Relaxed structures: Li2O

In Li2O, one Li atom in 32 was replaced by B or Ir. All runs used one cell of 48 atoms, in which the atoms and the lattice relaxed.

B substituting for Li in Li2O (Fm-3m), 1 in 32, relaxed in r2SCAN:
48
Lattice="-4.6764 -4.6531 -4.6833 -4.6463 -4.5903 4.5903 -4.7064 4.6205 -4.6205" pbc="T T T"
O -9.385 -2.328 -6.996
Li -10.447 -1.115 -5.899
Li -8.225 -3.489 -5.788
Li -8.184 -1.178 -5.837
Li -5.946 -1.234 -5.781
Li -5.936 3.356 -5.773
Li -5.923 1.089 -5.745
O -7.036 -2.334 -4.681
O -11.057 -2.421 -4.594
O -4.782 0 -4.604
Li -5.025 -3.299 -3.716
Li -8.231 1.122 -3.652
Li -5.912 -5.75 -3.557
Li -12.876 -5.562 -3.583
Li -7.893 -3.542 -3.473
Li -8.225 -1.227 -3.526
Li -5.917 1.189 -3.495
Li -3.555 1.29 -3.454
Li -10.258 -3.65 -3.365
Li -6.007 -1.189 -3.44
Li -10.429 -1.071 -3.389
Li -3.823 -0.942 -3.252
O -11.615 -4.675 -2.34
O -9.317 -2.351 -2.316
O -7.084 0.003 -2.333
O -2.407 -0.029 -2.334
O -7.092 -4.769 -2.245
O -4.803 -2.199 -2.205
Li -3.523 -3.462 -1.423
Li -8.431 -5.723 -1.292
Li -5.912 -3.458 -1.265
Li -5.753 1.027 -1.261
Li -8.231 -1.254 -1.172
Li -8.22 -3.5 -1.144
Li -5.906 -1.179 -1.097
Li -3.555 -1.19 -1.077
Li -1.33 1.078 -1.143
O -9.479 -0.126 -0.163
O -4.678 -4.639 -0.066
O -7.052 -2.299 -0.019
O -2.375 -2.342 -0.032
O -4.641 -0.046 0.019
B -7.568 -7.21 0.195
Li -5.887 -3.457 1.07
Li -5.893 -1.207 1.169
Li -3.544 -1.218 1.168
O -4.752 -2.348 2.258
Li -3.793 -3.7 3.201

B substituting for Li in Li2O (Fm-3m), 1 in 32, relaxed in PBEsol:
48
Lattice="-4.679 -4.668 -4.6873 -4.6597 -4.5935 4.5935 -4.6982 4.6128 -4.6128" pbc="T T T"
O -9.387 -2.348 -6.992
Li -10.446 -1.136 -5.893
Li -8.233 -3.504 -5.789
Li -8.177 -1.191 -5.838
Li -5.928 -1.249 -5.78
Li -5.936 3.347 -5.771
Li -5.916 1.077 -5.746
O -7.036 -2.346 -4.683
O -11.099 -2.43 -4.599
O -4.771 -0.019 -4.606
Li -5.03 -3.319 -3.71
Li -8.226 1.106 -3.651
Li -5.916 -5.767 -3.562
Li -12.883 -5.569 -3.587
Li -7.882 -3.556 -3.474
Li -8.233 -1.24 -3.525
Li -5.91 1.175 -3.492
Li -10.255 -3.661 -3.368
Li -6.008 -1.204 -3.438
Li -10.446 -1.087 -3.387
Li -3.547 1.29 -3.448
Li -3.817 -0.953 -3.249
O -11.623 -4.685 -2.344
O -9.326 -2.366 -2.316
O -7.086 -0.01 -2.331
O -2.407 -0.03 -2.332
O -7.095 -4.783 -2.246
O -4.811 -2.204 -2.199
Li -3.525 -3.461 -1.441
Li -8.407 -5.759 -1.27
Li -5.916 -3.467 -1.262
Li -5.767 1.026 -1.255
Li -8.242 -1.274 -1.169
Li -8.228 -3.522 -1.144
Li -5.916 -1.183 -1.095
Li -3.563 -1.192 -1.068
Li -1.329 1.077 -1.138
O -9.49 -0.143 -0.157
O -4.689 -4.649 -0.068
O -7.058 -2.307 -0.013
O -2.379 -2.348 -0.035
O -4.647 -0.045 0.024
B -7.604 -7.289 0.26
Li -5.891 -3.462 1.076
Li -5.897 -1.209 1.175
Li -3.549 -1.217 1.181
O -4.752 -2.348 2.27
Li -3.797 -3.706 3.205

Ir substituting for Li in Li2O (Fm-3m), 1 in 32, spin-polarized, relaxed in r2SCAN:
{"group": "I-43m", "cell": {"a": 9.264}, "sites": [["Ir", "2a", 0, 0, 0], ["Li", "6b", 0, 0, 0.5], ["Li", "8c", 0.2429, 0.2429, 0.2429], ["Li", "12d", 0, 0.25, 0.5], ["Li", "12e", 0, 0, 0.2607], ["Li", "24g", 0.0037, 0.2515, 0.7485], ["O", "8c", 0.1386, 0.1386, 0.8614], ["O", "24g", 0.1234, 0.1234, 0.376]]}

Ir substituting for Li in Li2O (Fm-3m), 1 in 32, spin-polarized, relaxed in PBEsol:
{"group": "I-43m", "cell": {"a": 9.268}, "sites": [["Ir", "2a", 0, 0, 0], ["Li", "6b", 0, 0, 0.5], ["Li", "8c", 0.2433, 0.2433, 0.2433], ["Li", "12d", 0, 0.25, 0.5], ["Li", "12e", 0, 0, 0.2605], ["Li", "24g", 0.0029, 0.2512, 0.7488], ["O", "8c", 0.1378, 0.1378, 0.8622], ["O", "24g", 0.1237, 0.1237, 0.3761]]}
